Monoclinic CsRb3K2Tl2Te4 from first principles

CsRb3K2Tl2Te4 was built from CsTlTe (P3m1) by making a 2 + 2 superlattice of Tl and In (10-10) planes (on the ordered crystal's own axes), then replacing 75% of the Cs by Rb in an ordered pattern, then replacing In by K.

We optimised the atoms and lattice with plane-wave HSE06 in our DFT code, keeping the symmetry. For comparison we relaxed it with r2SCAN (our DFT code) and r2SCAN+SOC (our DFT code).

Computing times, on virtual CPUs of a shared AMD EPYC server
Method | k-points | One run
HSE06 (our DFT code) | 3×3×1 | 62 s on 2 CPUs
r2SCAN (our DFT code) | 5×4×2 | 1.7 min on 2 CPUs
r2SCAN+SOC (our DFT code) | 5×4×2 | 2 min on 4 CPUs
PBE0-1/3 (our DFT code) | 3×3×1 | 70 s on 2 CPUs
One run is the wall time to compute the 12-atom cell from scratch, at fixed geometry with those k-points, plus any analysis of its bands, orbitals and charges, which differs between methods. Semilocal runs correct the energies, forces and stresses of HSE06 (our DFT code) and PBE0-1/3 (our DFT code) for a coarse k-mesh, and a single run's time leaves them out.

An atom moved by 1.7 Å as the cell relaxed, so its bonds may not be those that it was built with. The cell's proportions changed by 37% as it relaxed. The HSE06 k-mesh is coarse, which can put its gap about 0.05 eV off.

The crystal is monoclinic (Pm). Its primitive cell in POSCAR format:
CsRb3K2Tl2Te4
1.0
5.639 0 0
0 5.9131 0.8147
0 2.079 17.576
Te Rb Cs K Tl
4 3 1 2 2
Direct
0 0.6701 0.1566
0 0.2582 0.668
0.5 0.1257 0.4329
0.5 0.3543 0.9096
0 0.2591 0.0359
0 0.8639 0.551
0.5 0.9759 0.7807
0.5 0.1025 0.2247
0.5 0.7634 0.0289
0 0.461 0.3579
0.5 0.431 0.5541
0 0.5301 0.7997

Property | HSE06 | r2SCAN | r2SCAN+SOC
Band gap (eV) | 1.95 | 1.70 | 1.52
Formation energy (eV/atom) | −0.895 | −0.967 | −0.953
Volume per atom (Å³) | 48.04 | 47.16 | 46.85
Harmonic-mean electron mass (m_e) | n/a | 0.640 | n/a

In HSE06 the gap is indirect. PBE0-1/3 typically makes a semiconductor's gap 1.1 eV too wide. The hybrid PBE0-1/3 in our DFT code disagrees on the band gap, giving 3.01 eV. Local-orbital LDA in the program CP2K has no result, as its relaxation didn't settle in 14 steps.

At 0 K, HSE06 finds no imaginary vibration at the zone centre, though PBEsol in our DFT code finds a vibration that is very soft or unstable.